Relaxed structures: LuH2

Films of LuH2 with (111) faces were cut to different thicknesses. Each has the bulk's composition, and bare surfaces. The in-plane lattice was held at the bulk's, and all atoms relaxed.

LuH2 (Fm-3m), relaxed in PBE (GPAW):
{"group": "Fm-3m", "cell": {"a": 5.017}, "sites": [["H", "8c", 0.25, 0.25, 0.25], ["Lu", "4a", 0, 0, 0]]}

The (111) surface of LuH2 (Fm-3m), 5.8 Å film, relaxed in PBE (GPAW):
6
Lattice="3.5475 0 0 -1.7737 3.0722 0 0 0 17.3448" pbc="T T F"
H 0 0 6.381
Lu 1.774 1.024 7.331
H 0 2.048 7.899
H 1.774 1.024 9.446
Lu 0 2.048 10.014
H 0 0 10.963

The (111) surface of LuH2 (Fm-3m), 8.7 Å film, relaxed in PBE (GPAW):
9
Lattice="3.5475 0 0 -1.7737 3.0722 0 0 0 20.2413" pbc="T T F"
H 0 0 6.369
Lu 1.774 1.024 7.299
H 0 2.048 7.926
H 1.774 1.024 9.381
Lu 0 2.048 10.121
H 0 0 10.86
H 0 2.048 12.315
Lu 0 0 12.943
H 1.774 1.024 13.872

The (111) surface of LuH2 (Fm-3m), 11.6 Å film, relaxed in PBE (GPAW):
12
Lattice="3.5475 0 0 -1.7737 3.0722 0 0 0 23.1378" pbc="T T F"
H 0 0 6.375
Lu 1.774 1.024 7.312
H 0 2.048 7.909
H 1.774 1.024 9.405
Lu 0 2.048 10.107
H 0 0 10.871
H 0 2.048 12.266
Lu 0 0 13.03
H 1.774 1.024 13.733
H 0 0 15.229
Lu 1.774 1.024 15.826
H 0 2.048 16.763

The (111) surface of LuH2 (Fm-3m), 14.5 Å film, relaxed in PBE (GPAW):
15
Lattice="3.5475 0 0 -1.7737 3.0722 0 0 0 26.0343" pbc="T T F"
H 0 0 6.371
Lu 1.774 1.024 7.307
H 0 2.048 7.913
H 1.774 1.024 9.396
Lu 0 2.048 10.111
H 0 0 10.857
H 0 2.048 12.284
Lu 0 0 13.017
H 1.774 1.024 13.75
H 0 0 15.178
Lu 1.774 1.024 15.923
H 0 2.048 16.639
H 1.774 1.024 18.122
Lu 0 2.048 18.727
H 0 0 19.664
